Sc2Ti2WAl3 (I-4m2)

This crystal was derived from Sc4MoAl3 (I4/mmm) by replacing 50% of the Sc by Ti in an ordered pattern, then replacing Mo by W.

Method
Our DFT code relaxed the cell in r2SCAN, with our DFT code's soft PAW datasets, plane waves to 500 eV, Gaussian smearing of 0.1 eV. A copy was also relaxed with the hybrid HSE06 (our DFT code), PBEsol (our DFT code) and the machine-learned potential PET-OMat-S.

Computing times, on virtual CPUs of a shared AMD EPYC server
Method | k-points | One run
r2SCAN (our DFT code) | 9×9×9 | 79 s on 1 CPU
r2SCAN (VASP) | 9×9×9 | not given
PBEsol (our DFT code) | 9×9×9 | 41 s on 1 CPU
HSE06 (our DFT code) | 9×9×9 | 63 s on 12 CPUs
PET-OMat-S | n/a | under 1 s on 1 CPU
One run is the wall time to compute the 8-atom cell from scratch, at fixed geometry with those k-points, plus any analysis of its bands, orbitals and charges, which differs between methods.

HSE06 tends to make a metal's bands too wide and its moments too large, so a GGA is often nearer to measurement. The density of states is a broadened average over interpolated bands, and can be 20% or more from the value at the Fermi level itself.

Structure
The crystal is tetragonal (I-4m2). Its primitive cell in extended XYZ format, in Å:
8
Lattice="4.6148 0 0 0 4.6148 0 -2.3074 -2.3074 6.5236" pbc="T T T"
Al 2.307 2.307 0
Al 0 0 3.185
Al 2.307 2.307 3.338
Ti 0 2.307 1.603
Ti 0 2.307 4.921
Sc 2.307 0 4.952
Sc 2.307 0 1.571
W 0 0 0

Properties
Formation energy (eV/atom): r2SCAN gives −0.330, HSE06 gives −0.331, PBEsol gives −0.304, PET-OMat-S gives −0.284
Volume per atom (Å³): r2SCAN gives 17.37, HSE06 gives 17.29, PBEsol gives 16.99, PET-OMat-S gives 17.56
Bulk modulus (GPa): PET-OMat-S gives 106
Density of states at E_F (states/eV per atom): r2SCAN gives 0.54, HSE06 gives 0.41, PBEsol gives 0.60

It has no band gap in r2SCAN, and the states at the Fermi level are mainly Ti d and Sc d. It has none in HSE06 either.

Stability
At 0 K, PET-OMat-S finds no imaginary vibration in a supercell of 64 atoms.